Y4Cu4O4SSe3 (P4mm)

This crystal was built from La4Cu4O4SSe3 (P4mm) by replacing La by Y.

The geometry is from PBEsol (our DFT code, 420 eV cutoff) under symmetry constraints. Single-point runs followed with the hybrid HSE06 (VASP).

Computing times, on virtual CPUs of a shared AMD EPYC server
Method | k-points | One run
PBEsol (our DFT code) | 5×5×3 | 51 s on 1 CPU
r2SCAN (our DFT code) | 5×5×3 | 86 s on 1 CPU
TASK (VASP) | 5×5×3 | not given
HSE06 (VASP) | 3×3×2 | not given
DD-RSH-CAM+SOC (our DFT code) | 3×3×2 | 11 min on 6 CPUs
One run is the wall time to compute the 16-atom cell from scratch, at fixed geometry with those k-points, plus any analysis of its bands, orbitals and charges, which differs between methods. One run of DD-RSH-CAM+SOC (our DFT code) leaves out the run for its permittivity.

The formation energy's elemental references include the S8 molecule. For the thermal conductivity, force constants were fitted to randomly displaced supercells, with k-meshes of their own, for the phonons' Boltzmann equation with three-phonon, four-phonon and isotope scattering. The crystal is perfect, ordered and at its 0 K volume, and conduction and scattering by electrons are left out. With PBEsol, half of about 90 measured crystals came within a fifth and nine in ten within a factor of 1.7, not counting the softest and most anharmonic, for which no value is given. Heat that tunnels between modes is added, by Wigner's formula. Where vibrations are sensitive to thermal motion, as here, PBEsol has typically come out a sixth too low. A random alloy can conduct several times less than an ordered one, and tens of times less if its masses differ widely.

The crystal is tetragonal (P4mm). Its primitive cell in extended XYZ format, in Å:
16
Lattice="5.4176 0 0 0 5.4176 0 0 0 8.4751" pbc="T T T"
O 1.356 1.356 1.243
O 4.062 1.356 1.243
O 4.062 4.062 1.243
O 1.356 4.062 1.243
S 2.709 2.709 3.933
Cu 1.397 1.397 5.378
Cu 4.02 1.397 5.378
Cu 4.02 4.02 5.378
Cu 1.397 4.02 5.378
Se 0 0 3.917
Se 2.709 0 6.983
Se 0 2.709 6.983
Y 0 0 0.125
Y 2.709 2.709 0.127
Y 2.709 0 2.362
Y 0 2.709 2.362

Property | PBEsol | HSE06
Band gap (eV) | 1.38 | 2.67
Formation energy (eV/atom) | −2.042 | n/a
Volume per atom (Å³) | 15.55 | n/a
Mean lattice thermal conductivity at 300 K (W/(m K)) | 2.09 | n/a

In PBEsol the gap is direct; the valence edge is mainly Se p and Cu d.

At 0 K, PBEsol finds no imaginary vibration at the zone centre.